Relaxed structures: TiPd2Zn

In TiPd2Zn, every Zn atom was replaced by Mg or Cd. Each began in the structure of TiPd2Zn, and the atoms and the lattice relaxed within its symmetry.

TiPd2Mg (P4/mmm), held on the lattice of TiPd2Zn, relaxed in PBEsol (Quantum ESPRESSO):
{"group": "P4/mmm", "cell": {"a": 3.22, "c": 5.616}, "sites": [["Mg", "1c", 0.5, 0.5, 0], ["Pd", "2g", 0, 0, 0.2561], ["Ti", "1d", 0.5, 0.5, 0.5]]}
